Relaxed structures: Ga2PAs

A uniaxial stress strained Ga2PAs along [11-20]. Positive strain is tensile. Indices refer to the conventional cell of the ordered crystal (R3m). On the cubic axes of the simpler crystal in which P and As aren't told apart, [11-20] is of the type <110>. The atoms and the rest of the lattice relaxed, so that the only stress is the imposed one.

Ga2PAs (R3m), -2% uniaxial strain along [11-20], relaxed in PBE (VASP):
{"group": "Cm", "cell": {"a": 6.926, "b": 3.897, "c": 6.929, "beta": 109.87}, "sites": [["As", "2a", 0.3744, 0, 0.1262], ["Ga", "2a", 0.0032, 0.5, 0.5072], ["Ga", "2a", 0.498, 0.5, 0.9912], ["P", "2a", 0.3744, 0.5, 0.6254]]}

Ga2PAs (R3m), -1% uniaxial strain along [11-20], relaxed in PBE (VASP):
{"group": "Cm", "cell": {"a": 6.907, "b": 3.937, "c": 6.91, "beta": 109.67}, "sites": [["As", "2a", 0.3747, 0, 0.1258], ["Ga", "2a", 0.0029, 0.5, 0.5075], ["Ga", "2a", 0.4976, 0.5, 0.9916], ["P", "2a", 0.3747, 0.5, 0.6251]]}

Ga2PAs (R3m), +2% uniaxial strain along [11-20], relaxed in PBE (VASP):
{"group": "Cm", "cell": {"a": 6.85, "b": 4.057, "c": 6.852, "beta": 109.04}, "sites": [["As", "2a", 0.1241, 0.5, 0.8754], ["Ga", "2a", 0.0033, 0, 0.0073], ["Ga", "2a", 0.498, 0, 0.4917], ["P", "2a", 0.1245, 0, 0.3756]]}

Ga2PAs (R3m), +2% uniaxial strain along [11-20], other dimensions held, relaxed in PBE (VASP):
{"group": "Cm", "cell": {"a": 6.888, "b": 4.057, "c": 6.891, "beta": 109.46}, "sites": [["As", "2a", 0.1241, 0.5, 0.8754], ["Ga", "2a", 0.0032, 0, 0.0073], ["Ga", "2a", 0.498, 0, 0.4918], ["P", "2a", 0.1246, 0, 0.3755]]}
